Relaxed structures: CsRbIrCl4Br2

Biaxial strain was applied to CsRbIrCl4Br2 in the (001) plane. Positive strain is tensile. The atoms and the rest of the lattice relaxed, so that the only stress is the imposed one.

CsRbIrCl4Br2 (I-4m2), spin-polarized, relaxed in r2SCAN (our DFT code):
{"group": "I-4m2", "cell": {"a": 7.443, "c": 9.815}, "sites": [["Br", "4e", 0, 0, 0.2515], ["Cl", "8g", 0.2228, 0.2228, 0], ["Cs", "2c", 0, 0.5, 0.25], ["Ir", "2a", 0, 0, 0], ["Rb", "2d", 0, 0.5, 0.75]]}

CsRbIrCl4Br2 (I-4m2), spin-polarized, relaxed in GAM (VASP):
{"group": "I-4m2", "cell": {"a": 7.587, "c": 9.941}, "sites": [["Br", "4e", 0, 0, 0.2521], ["Cl", "8g", 0.2197, 0.2197, 0], ["Cs", "2c", 0, 0.5, 0.25], ["Ir", "2a", 0, 0, 0], ["Rb", "2d", 0, 0.5, 0.75]]}

CsRbIrCl4Br2 (I-4m2), +1.2% biaxial strain in the (001) plane, spin-polarized, relaxed in r2SCAN (our DFT code):
{"group": "I-4m2", "cell": {"a": 7.533, "c": 9.668}, "sites": [["Br", "4e", 0, 0, 0.2551], ["Cl", "8g", 0.2203, 0.2203, 0], ["Cs", "2c", 0, 0.5, 0.25], ["Ir", "2a", 0, 0, 0], ["Rb", "2d", 0, 0.5, 0.75]]}

CsRbIrCl4Br2 (I-4m2), +1.2% biaxial strain in the (001) plane, spin-polarized, relaxed in PBEsol (our DFT code):
{"group": "I-4m2", "cell": {"a": 7.376, "c": 9.679}, "sites": [["Br", "4e", 0, 0, 0.2541], ["Cl", "8g", 0.2229, 0.2229, 0], ["Cs", "2c", 0, 0.5, 0.25], ["Ir", "2a", 0, 0, 0], ["Rb", "2d", 0, 0.5, 0.75]]}

CsRbIrCl4Br2 (I-4m2), +1.2% biaxial strain in the (001) plane, spin-polarized, relaxed in GAM (VASP):
{"group": "I-4m2", "cell": {"a": 7.675, "c": 9.779}, "sites": [["Br", "4e", 0, 0, 0.2559], ["Cl", "8g", 0.2175, 0.2175, 0], ["Cs", "2c", 0, 0.5, 0.25], ["Ir", "2a", 0, 0, 0], ["Rb", "2d", 0, 0.5, 0.75]]}

CsRbIrCl4Br2 (I-4m2), +2.4% biaxial strain in the (001) plane, spin-polarized, relaxed in r2SCAN (our DFT code):
{"group": "I-4m2", "cell": {"a": 7.622, "c": 9.525}, "sites": [["Br", "4e", 0, 0, 0.2588], ["Cl", "8g", 0.2179, 0.2179, 0], ["Cs", "2c", 0, 0.5, 0.25], ["Ir", "2a", 0, 0, 0], ["Rb", "2d", 0, 0.5, 0.75]]}

CsRbIrCl4Br2 (I-4m2), +2.4% biaxial strain in the (001) plane, spin-polarized, relaxed in PBEsol (our DFT code):
{"group": "I-4m2", "cell": {"a": 7.463, "c": 9.535}, "sites": [["Br", "4e", 0, 0, 0.2578], ["Cl", "8g", 0.2204, 0.2204, 0], ["Cs", "2c", 0, 0.5, 0.25], ["Ir", "2a", 0, 0, 0], ["Rb", "2d", 0, 0.5, 0.75]]}

CsRbIrCl4Br2 (I-4m2), +2.4% biaxial strain in the (001) plane, spin-polarized, relaxed in GAM (VASP):
{"group": "I-4m2", "cell": {"a": 7.766, "c": 9.617}, "sites": [["Br", "4e", 0, 0, 0.2598], ["Cl", "8g", 0.2152, 0.2152, 0], ["Cs", "2c", 0, 0.5, 0.25], ["Ir", "2a", 0, 0, 0], ["Rb", "2d", 0, 0.5, 0.75]]}

CsRbIrCl4Br2 (I-4m2), +3.6% biaxial strain in the (001) plane, spin-polarized, relaxed in r2SCAN (our DFT code):
{"group": "I-4m2", "cell": {"a": 7.711, "c": 9.382}, "sites": [["Br", "4e", 0, 0, 0.2626], ["Cl", "8g", 0.2155, 0.2155, 0], ["Cs", "2c", 0, 0.5, 0.25], ["Ir", "2a", 0, 0, 0], ["Rb", "2d", 0, 0.5, 0.75]]}

CsRbIrCl4Br2 (I-4m2), +3.6% biaxial strain in the (001) plane, spin-polarized, relaxed in PBEsol (our DFT code):
{"group": "I-4m2", "cell": {"a": 7.551, "c": 9.383}, "sites": [["Br", "4e", 0, 0, 0.2618], ["Cl", "8g", 0.218, 0.218, 0], ["Cs", "2c", 0, 0.5, 0.25], ["Ir", "2a", 0, 0, 0], ["Rb", "2d", 0, 0.5, 0.75]]}

CsRbIrCl4Br2 (I-4m2), +3.6% biaxial strain in the (001) plane, spin-polarized, relaxed in GAM (VASP):
{"group": "I-4m2", "cell": {"a": 7.857, "c": 9.456}, "sites": [["Br", "4e", 0, 0, 0.2639], ["Cl", "8g", 0.2129, 0.2129, 0], ["Cs", "2c", 0, 0.5, 0.25], ["Ir", "2a", 0, 0, 0], ["Rb", "2d", 0, 0.5, 0.75]]}

CsRbIrCl4Br2 (I-4m2), +3.6% biaxial strain in the (001) plane, other dimensions held, spin-polarized, relaxed in r2SCAN (our DFT code):
{"group": "I-4m2", "cell": {"a": 7.711, "c": 9.814}, "sites": [["Br", "4e", 0, 0, 0.2516], ["Cl", "8g", 0.2155, 0.2155, 0], ["Cs", "2c", 0, 0.5, 0.25], ["Ir", "2a", 0, 0, 0], ["Rb", "2d", 0, 0.5, 0.75]]}

CsRbIrCl4Br2 (I-4m2), +3.6% biaxial strain in the (001) plane, other dimensions held, spin-polarized, relaxed in PBEsol (our DFT code):
{"group": "I-4m2", "cell": {"a": 7.551, "c": 9.822}, "sites": [["Br", "4e", 0, 0, 0.2507], ["Cl", "8g", 0.2179, 0.2179, 0], ["Cs", "2c", 0, 0.5, 0.25], ["Ir", "2a", 0, 0, 0], ["Rb", "2d", 0, 0.5, 0.75]]}

CsRbIrCl4Br2 (I-4m2), +3.6% biaxial strain in the (001) plane, other dimensions held, spin-polarized, relaxed in GAM (VASP):
{"group": "I-4m2", "cell": {"a": 7.857, "c": 9.951}, "sites": [["Br", "4e", 0, 0, 0.2519], ["Cl", "8g", 0.2127, 0.2127, 0], ["Cs", "2c", 0, 0.5, 0.25], ["Ir", "2a", 0, 0, 0], ["Rb", "2d", 0, 0.5, 0.75]]}
